Relaxed structures: AgCuCl2

Biaxial strain was applied to AgCuCl2 in the (0001) plane. Positive strain is tensile. Indices refer to the conventional cell of the ordered crystal (P3m1). The atoms and the rest of the lattice relaxed, so that the only stress is the imposed one.

AgCuCl2 (P3m1), -2.4% biaxial strain in the (0001) plane, relaxed in PBE (VASP):
{"group": "P3m1", "cell": {"a": 3.844, "c": 7.08}, "sites": [["Ag", "1c", "2/3", "1/3", 0.3465], ["Cl", "1a", 0, 0, 0.5462], ["Cl", "1c", "2/3", "1/3", 0.9888], ["Cu", "1a", 0, 0, 0.8685]]}

AgCuCl2 (P3m1), -1.2% biaxial strain in the (0001) plane, relaxed in PBE (VASP):
{"group": "P3m1", "cell": {"a": 3.891, "c": 6.997}, "sites": [["Ag", "1c", "2/3", "1/3", 0.3491], ["Cl", "1a", 0, 0, 0.5436], ["Cl", "1c", "2/3", "1/3", 0.9857], ["Cu", "1a", 0, 0, 0.8717]]}

AgCuCl2 (P3m1), +1.2% biaxial strain in the (0001) plane, relaxed in PBE (VASP):
{"group": "P3m1", "cell": {"a": 3.985, "c": 6.832}, "sites": [["Ag", "1c", "2/3", "1/3", 0.3547], ["Cl", "1a", 0, 0, 0.5379], ["Cl", "1c", "2/3", "1/3", 0.9793], ["Cu", "1a", 0, 0, 0.8781]]}

AgCuCl2 (P3m1), +2.4% biaxial strain in the (0001) plane, relaxed in PBE (VASP):
{"group": "P3m1", "cell": {"a": 4.033, "c": 6.754}, "sites": [["Ag", "1c", "2/3", "1/3", 0.3579], ["Cl", "1a", 0, 0, 0.5349], ["Cl", "1c", "2/3", "1/3", 0.9766], ["Cu", "1a", 0, 0, 0.8805]]}

AgCuCl2 (P3m1), +2.4% biaxial strain in the (0001) plane, other dimensions held, relaxed in PBE (VASP):
{"group": "P3m1", "cell": {"a": 4.033, "c": 6.913}, "sites": [["Ag", "1c", "2/3", "1/3", 0.3564], ["Cl", "1a", 0, 0, 0.5376], ["Cl", "1c", "2/3", "1/3", 0.9803], ["Cu", "1a", 0, 0, 0.8757]]}
